Relaxed structures: Ta2MoOs

Biaxial strain was applied to Ta2MoOs in the (001) plane. Positive strain is tensile. The atoms and the rest of the lattice relaxed, so that the only stress is the imposed one.

Ta2MoOs (Fm-3m), -1.5% biaxial strain in the (001) plane, relaxed in PBE (VASP):
{"group": "I4/mmm", "cell": {"a": 4.463, "c": 6.471}, "sites": [["Mo", "2a", 0, 0, 0], ["Os", "2b", 0, 0, 0.5], ["Ta", "4d", 0, 0.5, 0.25]]}

Ta2MoOs (Fm-3m), +1.5% biaxial strain in the (001) plane, relaxed in PBE (VASP):
{"group": "I4/mmm", "cell": {"a": 4.599, "c": 6.352}, "sites": [["Mo", "2a", 0, 0, 0], ["Os", "2b", 0, 0, 0.5], ["Ta", "4d", 0, 0.5, 0.25]]}

Ta2MoOs (Fm-3m), +3% biaxial strain in the (001) plane, relaxed in PBE (VASP):
{"group": "I4/mmm", "cell": {"a": 4.667, "c": 6.299}, "sites": [["Mo", "2a", 0, 0, 0], ["Os", "2b", 0, 0, 0.5], ["Ta", "4d", 0, 0.5, 0.25]]}

Ta2MoOs (Fm-3m), +3% biaxial strain in the (001) plane, other dimensions held, relaxed in PBE (VASP):
{"group": "I4/mmm", "cell": {"a": 4.667, "c": 6.408}, "sites": [["Mo", "2a", 0, 0, 0], ["Os", "2b", 0, 0, 0.5], ["Ta", "4d", 0, 0.5, 0.25]]}
